NiAuCu2 (R3m)

NiAuCu2 was derived from PtAuAg2 (R3m) by replacing Pt by Ni, then replacing Ag by Cu.

r2SCAN: meta-GGA DFT, gave the structure
HISS: hybrid DFT, relaxed for itself
PBEsol: plane-wave DFT, relaxed for itself
PET-OMat-S: machine-learned potential, relaxed for itself

Computing times, on virtual CPUs of a shared AMD EPYC server
Method | k-points | One run
r2SCAN | 14×14×14 | 98 s on 2 CPUs
PBEsol | 14×14×14 | 1.9 min on 1 CPU
r2SCAN (second run) | 14×14×14 | 2.9 min on 2 CPUs
HISS | 11×11×11 | 62 s on 16 CPUs
PET-OMat-S | n/a | under 1 s on 1 CPU
One run is the wall time to compute the 4-atom cell from scratch, at fixed geometry with those k-points, plus any analysis of its bands, orbitals and charges, which differs between methods.

r2SCAN tends to overstate a metal's moments. HISS tends to make a metal's bands too wide and its moments too large, so a GGA is often nearer to measurement. HISS is a doubly range-separated hybrid on PBE, with exact exchange only at middle range. The density of states is a broadened average over interpolated bands, and can be 20% or more from the value at the Fermi level itself. The spins were started parallel, and another order may lie lower.

Property | Method and value
Formation energy (eV/atom) | r2SCAN gives 0.137, PBEsol gives 0.116, PET-OMat-S gives 0.102
Spin moment per atom (μB) | r2SCAN gives 0.14, HISS gives 0.25, PBEsol gives 0.08
Volume per atom (Å³) | r2SCAN gives 13.05, HISS gives 13.69, PBEsol gives 12.82, PET-OMat-S gives 13.35
Bulk modulus (GPa) | PBEsol gives 179, PET-OMat-S gives 152
Density of states at E_F (states/eV per atom) | r2SCAN gives 0.54, HISS gives 0.28, PBEsol gives 0.57
Shear modulus (GPa) | PBEsol gives 58, PET-OMat-S gives 46
Debye temperature from elasticity (K) | PBEsol gives 309, PET-OMat-S gives 277

It has no band gap in r2SCAN. It has none in HISS either. With 19×19×19 k-points in place of 14×14×14, r2SCAN gives a spin moment per atom of 0.10 μB. The force field EAM disagrees on the shear modulus, giving 27 GPa.

At 0 K, r2SCAN finds no imaginary vibration at the zone centre. In r2SCAN it is unstable against its elements.

The crystal is trigonal (R3m). Its primitive cell in extended XYZ format, in Å:
4
Lattice="1.3443 2.3285 0 -1.3443 2.3285 0 0 -1.5523 8.3389" pbc="T T T"
Cu 0 3.105 2.05
Cu 0 1.552 4.004
Ni 0 0 0.133
Au 0 0 6.255